Relaxed structures: HfZr3Sn2N2

In HfZr3Sn2N2, every Sn atom was replaced by Ge or Pt. Each began in the structure of HfZr3Sn2N2, and the atoms and the lattice relaxed within its symmetry.

HfZr3Sn2N2 (P3m1), relaxed in mBEEF (VASP):
{"group": "P3m1", "cell": {"a": 3.265, "c": 14.571}, "sites": [["Hf", "1a", 0, 0, 0.0008], ["N", "1c", "2/3", "1/3", 0.4141], ["N", "1c", "2/3", "1/3", 0.9213], ["Sn", "1a", 0, 0, 0.6655], ["Sn", "1b", "1/3", "2/3", 0.1628], ["Zr", "1a", 0, 0, 0.3275], ["Zr", "1b", "1/3", "2/3", 0.5003], ["Zr", "1b", "1/3", "2/3", 0.8305]]}

HfZr3Ge2N2 (P3m1), relaxed in PBEsol (our DFT code):
{"group": "P3m1", "cell": {"a": 3.233, "c": 13.552}, "sites": [["Ge", "1a", 0, 0, 0.6655], ["Ge", "1b", "1/3", "2/3", 0.1633], ["Hf", "1a", 0, 0, 0.008], ["N", "1c", "2/3", "1/3", 0.4142], ["N", "1c", "2/3", "1/3", 0.9196], ["Zr", "1a", 0, 0, 0.3214], ["Zr", "1b", "1/3", "2/3", 0.5069], ["Zr", "1b", "1/3", "2/3", 0.824]]}

HfZr3Ge2N2 (P3m1), relaxed in mBEEF (VASP):
{"group": "P3m1", "cell": {"a": 3.25, "c": 13.502}, "sites": [["Ge", "1a", 0, 0, 0.6656], ["Ge", "1b", "1/3", "2/3", 0.1624], ["Hf", "1a", 0, 0, 0.0081], ["N", "1c", "2/3", "1/3", 0.4138], ["N", "1c", "2/3", "1/3", 0.9215], ["Zr", "1a", 0, 0, 0.3202], ["Zr", "1b", "1/3", "2/3", 0.5072], ["Zr", "1b", "1/3", "2/3", 0.8241]]}

HfZr3Pt2N2 (P3m1), relaxed in PBEsol (our DFT code):
{"group": "P3m1", "cell": {"a": 3.22, "c": 13.619}, "sites": [["Hf", "1a", 0, 0, 0.0102], ["N", "1c", "2/3", "1/3", 0.4148], ["N", "1c", "2/3", "1/3", 0.9181], ["Pt", "1a", 0, 0, 0.6658], ["Pt", "1b", "1/3", "2/3", 0.1624], ["Zr", "1a", 0, 0, 0.3211], ["Zr", "1b", "1/3", "2/3", 0.5089], ["Zr", "1b", "1/3", "2/3", 0.8214]]}

HfZr3Pt2N2 (P3m1), relaxed in mBEEF (VASP):
{"group": "P3m1", "cell": {"a": 3.256, "c": 13.432}, "sites": [["Hf", "1a", 0, 0, 0.0127], ["N", "1c", "2/3", "1/3", 0.4147], ["N", "1c", "2/3", "1/3", 0.9193], ["Pt", "1a", 0, 0, 0.6668], ["Pt", "1b", "1/3", "2/3", 0.1604], ["Zr", "1a", 0, 0, 0.319], ["Zr", "1b", "1/3", "2/3", 0.5107], ["Zr", "1b", "1/3", "2/3", 0.8191]]}

HfZr3Ge2N2 (P3m1), held on the lattice of HfZr3Sn2N2, relaxed in r2SCAN (our DFT code):
{"group": "P3m1", "cell": {"a": 3.292, "c": 14.598}, "sites": [["Ge", "1a", 0, 0, 0.6652], ["Ge", "1b", "1/3", "2/3", 0.1623], ["Hf", "1a", 0, 0, 0.0056], ["N", "1c", "2/3", "1/3", 0.4138], ["N", "1c", "2/3", "1/3", 0.9221], ["Zr", "1a", 0, 0, 0.3235], ["Zr", "1b", "1/3", "2/3", 0.5037], ["Zr", "1b", "1/3", "2/3", 0.8267]]}

HfZr3Ge2N2 (P3m1), held on the lattice of HfZr3Sn2N2, relaxed in PBEsol (our DFT code):
{"group": "P3m1", "cell": {"a": 3.264, "c": 14.51}, "sites": [["Ge", "1a", 0, 0, 0.6654], ["Ge", "1b", "1/3", "2/3", 0.1629], ["Hf", "1a", 0, 0, 0.0052], ["N", "1c", "2/3", "1/3", 0.4141], ["N", "1c", "2/3", "1/3", 0.9202], ["Zr", "1a", 0, 0, 0.3244], ["Zr", "1b", "1/3", "2/3", 0.5037], ["Zr", "1b", "1/3", "2/3", 0.827]]}
